Computed properties of ScBiO2Se (I4mm)

The starting structure is that of Bi2O2Se (I4/mmm), with 1/2 of the Bi replaced by Sc in one ordered arrangement.

How was it computed?
VASP relaxed the cell in PBEsol, with PBE PAW potentials (O, Sc_sv, Se, Bi_d), a 520 eV cutoff, Gaussian smearing of 0.02 eV. That geometry also served for the hybrid PBE0 (VASP). A copy was also relaxed with the machine-learned potential MACE-MPA-0.

Computing times, on virtual CPUs of a shared server
Method | k-points | One run
PBEsol (VASP) | 7×7×7 | not given
r2SCAN (GPAW) | 7×7×7 | 13 min on 2 CPUs
PBE0 (VASP) | 4×4×4 | not given
MACE-MPA-0 | n/a | under 1 s on 1 CPU
One run is the wall time to compute the 5-atom cell from scratch, at fixed geometry with those k-points, plus any analysis of its bands, orbitals and charges, which differs between methods.

A machine-learned potential finds that this structure, once disturbed, distorts and gains at least 69 meV per atom. Spin-orbit coupling is left out of the properties listed below, though the crystal holds Bi. In PBEsol, the conduction edge lies off the points of symmetry and was only roughly located, which at times puts the electron mass 10% or more off. In PBEsol, the valence edge lies off the points of symmetry and was only roughly located, which at times puts the hole mass 10% or more off.

What does the calculation predict?
Band gap (eV): PBEsol gives 1.32, PBE0 gives 2.82
Formation energy (eV/atom): PBEsol gives −1.978, MACE-MPA-0 gives −2.003
Volume per atom (Å³): PBEsol gives 16.31, MACE-MPA-0 gives 17.21
Harmonic-mean electron mass (m_e): PBEsol gives 0.326
Harmonic-mean hole mass (m_e): PBEsol gives 0.46
Highest TO phonon at Γ (cm⁻¹): PBEsol gives 512, MACE-MPA-0 gives 486

In PBEsol the gap is indirect; the valence edge is mainly Se p; the conduction edge is mainly Sc d and Bi p.

What is known of its stability?
At 0 K, PBEsol finds no imaginary vibration at the zone centre, though MACE-MPA-0 finds it unstable against strain.

Where are the atoms?
data_ScBiO2Se
_symmetry_space_group_name_H-M 'I4mm'
_symmetry_Int_Tables_number 107
_cell_length_a 3.723
_cell_length_b 3.723
_cell_length_c 11.767
_cell_angle_alpha 90
_cell_angle_beta 90
_cell_angle_gamma 90
loop_
_atom_site_label
_atom_site_fract_x
_atom_site_fract_y
_atom_site_fract_z
O1 0 0.5 0.24
Sc1 0 0 0.6577
Se1 0 0 0.0096
Bi1 0 0 0.3528

Bi has 4 O at 2.29 and 4 Se at 3.22 Å.